Relaxed structures: Mg2Zn2SeTe3

Biaxial strain was applied to Mg2Zn2SeTe3 in the (001) plane. Positive strain is tensile. Indices refer to the conventional cell of the ordered crystal (Pm). On the hexagonal axes of the simpler crystal in which Se and Te aren't told apart, (001) is of the type {0001}. The atoms and the rest of the lattice relaxed, so that the only stress is the imposed one.

Mg2Zn2SeTe3 (Pm), +1% biaxial strain in the (001) plane, relaxed in PBEsol (VASP):
{"group": "Pm", "cell": {"a": 7.543, "b": 4.369, "c": 7.546, "beta": 109.36}, "sites": [["Mg", "1a", 0.5013, 0, 0.5039], ["Mg", "1b", 0.9893, 0.5, 0.4752], ["Se", "1b", 0.8704, 0.5, 0.1092], ["Te", "1a", 0.3729, 0, 0.117], ["Te", "1a", 0.883, 0, 0.6381], ["Te", "1b", 0.3748, 0.5, 0.6404], ["Zn", "1a", 0.9934, 0, 0.0075], ["Zn", "1b", 0.5149, 0.5, 0.0086]]}

Mg2Zn2SeTe3 (Pm), +2% biaxial strain in the (001) plane, relaxed in PBEsol (VASP):
{"group": "Pm", "cell": {"a": 7.508, "b": 4.413, "c": 7.618, "beta": 109.67}, "sites": [["Mg", "1a", 0.5054, 0, 0.5018], ["Mg", "1b", 0.4772, 0.5, 0.9902], ["Se", "1b", 0.1088, 0.5, 0.8699], ["Te", "1a", 0.1156, 0, 0.3725], ["Te", "1a", 0.6363, 0, 0.882], ["Te", "1b", 0.6385, 0.5, 0.3749], ["Zn", "1a", 0.0084, 0, 0.9937], ["Zn", "1b", 0.0098, 0.5, 0.5151]]}

Mg2Zn2SeTe3 (Pm), +3% biaxial strain in the (001) plane, relaxed in PBEsol (VASP):
{"group": "Pm", "cell": {"a": 7.469, "b": 4.456, "c": 7.692, "beta": 109.98}, "sites": [["Mg", "1a", 0.507, 0, 0.5022], ["Mg", "1b", 0.4792, 0.5, 0.9911], ["Se", "1b", 0.1083, 0.5, 0.8694], ["Te", "1a", 0.1143, 0, 0.3722], ["Te", "1a", 0.6345, 0, 0.8809], ["Te", "1b", 0.6366, 0.5, 0.3748], ["Zn", "1a", 0.0093, 0, 0.9941], ["Zn", "1b", 0.0108, 0.5, 0.5154]]}

Mg2Zn2SeTe3 (Pm), +3% biaxial strain in the (001) plane, other dimensions held, relaxed in PBEsol (VASP):
{"group": "Pm", "cell": {"a": 7.609, "b": 4.456, "c": 7.692, "beta": 109.57}, "sites": [["Mg", "1a", 0.5045, 0, 0.5015], ["Mg", "1b", 0.4785, 0.5, 0.991], ["Se", "1b", 0.1104, 0.5, 0.8698], ["Te", "1a", 0.1156, 0, 0.3727], ["Te", "1a", 0.6368, 0, 0.8816], ["Te", "1b", 0.6387, 0.5, 0.3758], ["Zn", "1a", 0.0072, 0, 0.9932], ["Zn", "1b", 0.0082, 0.5, 0.5145]]}
